InGa3As2Bi2 (Pmm2)

InGa3As2Bi2 was built from InGa3As2Sb2 (Pmm2; itself made from GaAs by substitution) by replacing Sb by Bi.

How was it computed?
The geometry is from r2SCAN (VASP, 450 eV cutoff) under symmetry constraints. Values from PBEsol (ABINIT), the machine-learned potential PET-OMat-S and N12 (VASP) follow a separate relaxation.

Computing times, on virtual CPUs of a shared Intel Xeon server
Method | k-points | One run
r2SCAN (VASP) | 8×4×6 | not given
r2SCAN (GPAW) | 8×4×6 | 2.9 min on 8 CPUs
PBEsol (ABINIT) | 8×4×6 | not given
N12 (VASP) | 8×4×6 | not given
SCAN (VASP) | 8×4×6 | not given
HSE06 (VASP) | 8×4×6 | not given
PET-OMat-S | n/a | under 1 s on 1 CPU
One run is the wall time to compute the 8-atom cell from scratch, at fixed geometry with those k-points, plus any analysis of its bands, orbitals and charges, which differs between methods. HSE06 (VASP) takes its exact exchange from every second k-point along each axis.

N12 is a nonseparable gradient functional of the Minnesota family, fitted to molecules and solids. The density of states is a broadened average over interpolated bands, and can be 20% or more from the value at the Fermi level itself.

What does the calculation predict?
Property | r2SCAN | PBEsol | PET-OMat-S | N12
Formation energy (eV/atom) | −0.164 | −0.050 | −0.077 | −0.035
Volume per atom (Å³) | 28.61 | 28.40 | 30.03 | 28.64
Bulk modulus (GPa) | n/a | n/a | 41 | n/a
Density of states at E_F (states/eV per atom) | 0.03 | 0.07 | n/a | 0.07

It has no band gap in r2SCAN.

What is known of its stability?
At 0 K, PET-OMat-S finds no imaginary vibration in a supercell of 32 atoms.

Where are the atoms?
The crystal is orthorhombic, Pmm2 (No. 25), with a = 4.324 Å, b = 8.604 Å, c = 6.151 Å. Its sites are Ga 2h (1/2, 0.257, 0.523), 1b (0, 1/2, 0.978); As 1c (1/2, 0, 0.725), 1d (1/2, 1/2, 0.758); In 1a (0, 0, 0.973); Bi 2g (0, 0.260, 0.260).